Relaxed structures: Hf4Ti2CN5

One point defect at a time was put into Hf4Ti2CN5: C vacancy; N vacancy (site 1 of 5). The perfect cell has 48 atoms. Its lattice was held, and the atoms relaxed.

A neutral C vacancy in Hf4Ti2CN5 (P3m1), 48-atom cell, relaxed in r2SCAN:
{"group": "P3m1", "cell": {"a": 6.323, "c": 15.36}, "sites": [["C", "3d", 0.5001, 0.0002, 0.7563], ["Hf", "1a", 0, 0, 0.4954], ["Hf", "1b", "1/3", "2/3", 0.3222], ["Hf", "1b", "1/3", "2/3", 0.8407], ["Hf", "1c", "2/3", "1/3", 0.6724], ["Hf", "3d", 0.1692, 0.3385, 0.6681], ["Hf", "3d", 0.3321, 0.1661, 0.3226], ["Hf", "3d", 0.3389, 0.1695, 0.8451], ["Hf", "3d", 0.5001, 0.0002, 0.4962], ["N", "1a", 0, 0, 0.2398], ["N", "1b", "1/3", "2/3", 0.0849], ["N", "1b", "1/3", "2/3", 0.5819], ["N", "1c", "2/3", "1/3", 0.4091], ["N", "1c", "2/3", "1/3", 0.9277], ["N", "3d", 0.1667, 0.3335, 0.4094], ["N", "3d", 0.1673, 0.3345, 0.9302], ["N", "3d", 0.3339, 0.167, 0.0841], ["N", "3d", 0.335, 0.1675, 0.5794], ["N", "3d", 0.5005, 0.001, 0.2402], ["Ti", "1a", 0, 0, 0.0106], ["Ti", "1c", "2/3", "1/3", 0.1591], ["Ti", "3d", 0.0045, 0.5023, 0.0089], ["Ti", "3d", 0.1658, 0.3316, 0.1594]]}

A neutral C vacancy in Hf4Ti2CN5 (P3m1), 48-atom cell, relaxed in PBEsol:
{"group": "P3m1", "cell": {"a": 6.284, "c": 15.267}, "sites": [["C", "3d", 0.5001, 0.0001, 0.7566], ["Hf", "1a", 0, 0, 0.4953], ["Hf", "1b", "1/3", "2/3", 0.3221], ["Hf", "1b", "1/3", "2/3", 0.8416], ["Hf", "1c", "2/3", "1/3", 0.6719], ["Hf", "3d", 0.1695, 0.339, 0.6679], ["Hf", "3d", 0.3324, 0.1662, 0.3223], ["Hf", "3d", 0.3391, 0.1695, 0.8457], ["Hf", "3d", 0.5001, 0.0001, 0.4961], ["N", "1a", 0, 0, 0.2387], ["N", "1b", "1/3", "2/3", 0.0847], ["N", "1b", "1/3", "2/3", 0.5825], ["N", "1c", "2/3", "1/3", 0.409], ["N", "1c", "2/3", "1/3", 0.9283], ["N", "3d", 0.1666, 0.3333, 0.4092], ["N", "3d", 0.1671, 0.3341, 0.9308], ["N", "3d", 0.3337, 0.1669, 0.0841], ["N", "3d", 0.3342, 0.1671, 0.5802], ["N", "3d", 0.5004, 0.0007, 0.2389], ["Ti", "1a", 0, 0, 0.01], ["Ti", "1c", "2/3", "1/3", 0.1593], ["Ti", "3d", 0.0037, 0.5019, 0.0087], ["Ti", "3d", 0.166, 0.332, 0.1596]]}

A neutral N vacancy (site 1 of 5) in Hf4Ti2CN5 (P3m1), 48-atom cell, relaxed in r2SCAN:
{"group": "P3m1", "cell": {"a": 6.323, "c": 15.36}, "sites": [["C", "1c", "2/3", "1/3", 0.7558], ["C", "3d", 0.1662, 0.3324, 0.756], ["Hf", "1a", 0, 0, 0.3218], ["Hf", "1a", 0, 0, 0.8438], ["Hf", "1b", "1/3", "2/3", 0.67], ["Hf", "1c", "2/3", "1/3", 0.4953], ["Hf", "3d", 0.0019, 0.501, 0.3222], ["Hf", "3d", 0.1668, 0.3336, 0.4952], ["Hf", "3d", 0.3333, 0.1667, 0.6708], ["Hf", "3d", 0.5004, 0.0008, 0.8429], ["N", "1a", 0, 0, 0.5798], ["N", "1b", "1/3", "2/3", 0.4096], ["N", "1b", "1/3", "2/3", 0.9304], ["N", "1c", "2/3", "1/3", 0.2393], ["N", "3d", 0.1655, 0.3309, 0.2393], ["N", "3d", 0.3313, 0.1656, 0.9306], ["N", "3d", 0.3324, 0.1662, 0.4093], ["N", "3d", 0.5, 0, 0.0842], ["N", "3d", 0.5001, 0.0001, 0.5803], ["Ti", "1b", "1/3", "2/3", 0.1586], ["Ti", "1c", "2/3", "1/3", 0.011], ["Ti", "3d", 0.1749, 0.3498, 0.0065], ["Ti", "3d", 0.3484, 0.1742, 0.1627]]}

A neutral N vacancy (site 1 of 5) in Hf4Ti2CN5 (P3m1), 48-atom cell, relaxed in PBEsol:
{"group": "P3m1", "cell": {"a": 6.284, "c": 15.267}, "sites": [["C", "1c", "2/3", "1/3", 0.7561], ["C", "3d", 0.1662, 0.3324, 0.7562], ["Hf", "1a", 0, 0, 0.3217], ["Hf", "1a", 0, 0, 0.8443], ["Hf", "1b", "1/3", "2/3", 0.6697], ["Hf", "1c", "2/3", "1/3", 0.4952], ["Hf", "3d", 0.0019, 0.5009, 0.3221], ["Hf", "3d", 0.1667, 0.3335, 0.4951], ["Hf", "3d", 0.3333, 0.1667, 0.6706], ["Hf", "3d", 0.5004, 0.0008, 0.8434], ["N", "1a", 0, 0, 0.5802], ["N", "1b", "1/3", "2/3", 0.4093], ["N", "1b", "1/3", "2/3", 0.9308], ["N", "1c", "2/3", "1/3", 0.2386], ["N", "3d", 0.0001, 0.5, 0.0842], ["N", "3d", 0.1653, 0.3306, 0.238], ["N", "3d", 0.3311, 0.1655, 0.9315], ["N", "3d", 0.3325, 0.1663, 0.4091], ["N", "3d", 0.5001, 0.0001, 0.5807], ["Ti", "1b", "1/3", "2/3", 0.1587], ["Ti", "1c", "2/3", "1/3", 0.0108], ["Ti", "3d", 0.1753, 0.3506, 0.0062], ["Ti", "3d", 0.3497, 0.1748, 0.163]]}
